Relaxed structures: Cs2Ga2As2O

In Cs2Ga2As2O, a fraction x of the As atoms was replaced by Bi. Every composition used one cell of 7 atoms with 2 of these sites, and the atoms and the lattice relaxed.

Cs2Ga2As2O (C2/m), relaxed in LDA (GPAW):
{"group": "C2/m", "cell": {"a": 12.283, "b": 4.049, "c": 8.185, "beta": 120.85}, "sites": [["As", "4i", 0.2036, 0, 0.7732], ["Cs", "4i", 0.0586, 0.5, 0.3206], ["Ga", "4i", 0.1709, 0, 0.0546], ["O", "2a", 0, 0, 0]]}

Cs2Ga2As2O (C2/m), relaxed in r2SCAN+rVV10 (our DFT code):
{"group": "C2/m", "cell": {"a": 12.287, "b": 4.088, "c": 8.436, "beta": 120.9}, "sites": [["As", "4i", 0.2062, 0, 0.7827], ["Cs", "4i", 0.0631, 0.5, 0.33], ["Ga", "4i", 0.1677, 0, 0.0523], ["O", "2a", 0, 0, 0]]}

Cs2Ga2As2O (C2/m), relaxed in SCAN+rVV10 (VASP):
{"group": "C2/m", "cell": {"a": 12.325, "b": 4.102, "c": 8.442, "beta": 120.82}, "sites": [["As", "4i", 0.2068, 0, 0.7833], ["Cs", "4i", 0.0624, 0.5, 0.328], ["Ga", "4i", 0.1677, 0, 0.0516], ["O", "2a", 0, 0, 0]]}

Cs2Ga2As2O (C2/m), relaxed in revPBE0 (our DFT code):
{"group": "C2/m", "cell": {"a": 12.36, "b": 4.148, "c": 8.756, "beta": 119.64}, "sites": [["As", "4i", 0.2104, 0, 0.7923], ["Cs", "4i", 0.0597, 0.5, 0.3237], ["Ga", "4i", 0.1664, 0, 0.0498], ["O", "2a", 0, 0, 0]]}

Cs2Ga2BiAsO (Cm), relaxed in PBEsol (our DFT code):
{"group": "Cm", "cell": {"a": 12.648, "b": 4.314, "c": 8.596, "beta": 121.11}, "sites": [["As", "2a", 0.2915, 0.5, 0.2155], ["Bi", "2a", 0.2008, 0, 0.7626], ["Cs", "2a", 0.0527, 0.5, 0.3046], ["Cs", "2a", 0.4399, 0, 0.6711], ["Ga", "2a", 0.1675, 0, 0.0623], ["Ga", "2a", 0.3401, 0.5, 0.9586], ["O", "2a", 0.0075, 0, 0.0254]]}

Cs2Ga2BiAsO (Cm), relaxed in r2SCAN (our DFT code):
{"group": "Cm", "cell": {"a": 12.694, "b": 4.343, "c": 8.79, "beta": 120.58}, "sites": [["As", "2a", 0.2883, 0.5, 0.2079], ["Bi", "2a", 0.2048, 0, 0.7715], ["Cs", "2a", 0.0537, 0.5, 0.3083], ["Cs", "2a", 0.4371, 0, 0.661], ["Ga", "2a", 0.1655, 0, 0.0608], ["Ga", "2a", 0.3422, 0.5, 0.9611], ["O", "2a", 0.0084, 0, 0.0294]]}

Cs2Ga2BiAsO (Cm), relaxed in LDA (GPAW):
{"group": "Cm", "cell": {"a": 12.644, "b": 4.257, "c": 8.346, "beta": 121.22}, "sites": [["As", "2a", 0.2935, 0.5, 0.2237], ["Bi", "2a", 0.1991, 0, 0.7562], ["Cs", "2a", 0.0506, 0.5, 0.3007], ["Cs", "2a", 0.4438, 0, 0.6813], ["Ga", "2a", 0.1703, 0, 0.0642], ["Ga", "2a", 0.337, 0.5, 0.9558], ["O", "2a", 0.0057, 0, 0.0181]]}

Cs2Ga2BiAsO (Cm), relaxed in r2SCAN+rVV10 (our DFT code):
{"group": "Cm", "cell": {"a": 12.665, "b": 4.313, "c": 8.622, "beta": 121.04}, "sites": [["As", "2a", 0.2904, 0.5, 0.2135], ["Bi", "2a", 0.2024, 0, 0.766], ["Cs", "2a", 0.0541, 0.5, 0.3097], ["Cs", "2a", 0.4377, 0, 0.6645], ["Ga", "2a", 0.1666, 0, 0.062], ["Ga", "2a", 0.3414, 0.5, 0.9594], ["O", "2a", 0.0075, 0, 0.025]]}

Cs2Ga2BiAsO (Cm), relaxed in SCAN+rVV10 (VASP):
{"group": "Cm", "cell": {"a": 12.7, "b": 4.316, "c": 8.629, "beta": 121.13}, "sites": [["As", "2a", 0.2903, 0.5, 0.2129], ["Bi", "2a", 0.2024, 0, 0.7663], ["Cs", "2a", 0.0549, 0.5, 0.3095], ["Cs", "2a", 0.4385, 0, 0.6679], ["Ga", "2a", 0.1667, 0, 0.0613], ["Ga", "2a", 0.3403, 0.5, 0.9585], ["O", "2a", 0.007, 0, 0.0235]]}

Cs2Ga2BiAsO (Cm), relaxed in revPBE0 (our DFT code):
{"group": "Cm", "cell": {"a": 12.666, "b": 4.36, "c": 9.115, "beta": 119.73}, "sites": [["As", "2a", 0.2871, 0.5, 0.2017], ["Bi", "2a", 0.208, 0, 0.7816], ["Cs", "2a", 0.054, 0.5, 0.3055], ["Cs", "2a", 0.4314, 0, 0.6451], ["Ga", "2a", 0.1648, 0, 0.0599], ["Ga", "2a", 0.3438, 0.5, 0.9658], ["O", "2a", 0.0109, 0, 0.0404]]}

Cs2Ga2Bi2O (C2/m), relaxed in PBEsol (our DFT code):
{"group": "C2/m", "cell": {"a": 13.076, "b": 4.54, "c": 8.702, "beta": 122.45}, "sites": [["Bi", "4i", 0.2, 0, 0.7613], ["Cs", "4i", 0.0494, 0.5, 0.2976], ["Ga", "4i", 0.1608, 0, 0.0557], ["O", "2a", 0, 0, 0]]}

Cs2Ga2Bi2O (C2/m), relaxed in r2SCAN (our DFT code):
{"group": "C2/m", "cell": {"a": 13.162, "b": 4.571, "c": 8.868, "beta": 121.5}, "sites": [["Bi", "4i", 0.2053, 0, 0.7702], ["Cs", "4i", 0.0492, 0.5, 0.3025], ["Ga", "4i", 0.1582, 0, 0.0534], ["O", "2a", 0, 0, 0]]}

Cs2Ga2Bi2O (C2/m), relaxed in r2SCAN+rVV10 (our DFT code):
{"group": "C2/m", "cell": {"a": 13.101, "b": 4.543, "c": 8.683, "beta": 121.92}, "sites": [["Bi", "4i", 0.2029, 0, 0.7641], ["Cs", "4i", 0.0492, 0.5, 0.3028], ["Ga", "4i", 0.1592, 0, 0.055], ["O", "2a", 0, 0, 0]]}

Cs2Ga2Bi2O (C2/m), relaxed in SCAN+rVV10 (VASP):
{"group": "C2/m", "cell": {"a": 13.152, "b": 4.544, "c": 8.707, "beta": 122.38}, "sites": [["Bi", "4i", 0.2029, 0, 0.7657], ["Cs", "4i", 0.0514, 0.5, 0.3051], ["Ga", "4i", 0.1592, 0, 0.0551], ["O", "2a", 0, 0, 0]]}

Cs2Ga2Bi2O (C2/m), relaxed in revPBE0 (our DFT code):
{"group": "C2/m", "cell": {"a": 13.192, "b": 4.581, "c": 9.162, "beta": 120.8}, "sites": [["Bi", "4i", 0.2075, 0, 0.7783], ["Cs", "4i", 0.0507, 0.5, 0.3046], ["Ga", "4i", 0.1572, 0, 0.0505], ["O", "2a", 0, 0, 0]]}
